Relaxed structures: Ag3Cu3Sn2

A uniaxial stress strained Ag3Cu3Sn2 along [100]. Positive strain is tensile. Indices refer to the conventional cell of the ordered crystal (Pm). The atoms and the rest of the lattice relaxed, so that the only stress is the imposed one.

Ag3Cu3Sn2 (Pm), relaxed in PBE (VASP):
{"group": "Pm", "cell": {"a": 4.944, "b": 4.498, "c": 6.18, "beta": 91.44}, "sites": [["Ag", "1a", 0.299, 0, 0.4937], ["Ag", "1a", 0.8109, 0, 0.7601], ["Ag", "1b", 0.1777, 0.5, 0.7668], ["Cu", "1a", 0.852, 0, 0.2242], ["Cu", "1b", 0.1473, 0.5, 0.2327], ["Cu", "1b", 0.681, 0.5, 0.0238], ["Sn", "1a", 0.3442, 0, 0.0275], ["Sn", "1b", 0.6879, 0.5, 0.4711]]}

Ag3Cu3Sn2 (Pm), +1% uniaxial strain along [100], relaxed in PBE (VASP):
{"group": "Pm", "cell": {"a": 4.993, "b": 4.495, "c": 6.133, "beta": 91.59}, "sites": [["Ag", "1a", 0.2983, 0, 0.4957], ["Ag", "1a", 0.8115, 0, 0.7587], ["Ag", "1b", 0.1747, 0.5, 0.768], ["Cu", "1a", 0.8548, 0, 0.2236], ["Cu", "1b", 0.1453, 0.5, 0.2346], ["Cu", "1b", 0.6832, 0.5, 0.0208], ["Sn", "1a", 0.3473, 0, 0.028], ["Sn", "1b", 0.6851, 0.5, 0.4704]]}

Ag3Cu3Sn2 (Pm), +2% uniaxial strain along [100], relaxed in PBE (VASP):
{"group": "Pm", "cell": {"a": 5.043, "b": 4.492, "c": 6.085, "beta": 91.73}, "sites": [["Ag", "1a", 0.2976, 0, 0.4975], ["Ag", "1a", 0.8125, 0, 0.7573], ["Ag", "1b", 0.1716, 0.5, 0.7692], ["Cu", "1a", 0.8569, 0, 0.2234], ["Cu", "1b", 0.1436, 0.5, 0.2366], ["Cu", "1b", 0.6854, 0.5, 0.0179], ["Sn", "1a", 0.3503, 0, 0.0283], ["Sn", "1b", 0.682, 0.5, 0.4698]]}

Ag3Cu3Sn2 (Pm), +3% uniaxial strain along [100], relaxed in PBE (VASP):
{"group": "Pm", "cell": {"a": 5.092, "b": 4.49, "c": 6.037, "beta": 91.8}, "sites": [["Ag", "1a", 0.2968, 0, 0.4991], ["Ag", "1a", 0.8136, 0, 0.7556], ["Ag", "1b", 0.1686, 0.5, 0.7702], ["Cu", "1a", 0.8585, 0, 0.2234], ["Cu", "1b", 0.1421, 0.5, 0.2388], ["Cu", "1b", 0.6887, 0.5, 0.0152], ["Sn", "1a", 0.3532, 0, 0.0283], ["Sn", "1b", 0.6785, 0.5, 0.4693]]}

Ag3Cu3Sn2 (Pm), +3% uniaxial strain along [100], other dimensions held, relaxed in PBE (VASP):
{"group": "Pm", "cell": {"a": 5.092, "b": 4.498, "c": 6.18, "beta": 91.47}, "sites": [["Ag", "1a", 0.2939, 0, 0.4967], ["Ag", "1a", 0.8104, 0, 0.7575], ["Ag", "1b", 0.1701, 0.5, 0.7712], ["Cu", "1a", 0.8596, 0, 0.2191], ["Cu", "1b", 0.143, 0.5, 0.2344], ["Cu", "1b", 0.6862, 0.5, 0.0223], ["Sn", "1a", 0.3527, 0, 0.0297], ["Sn", "1b", 0.6841, 0.5, 0.4691]]}
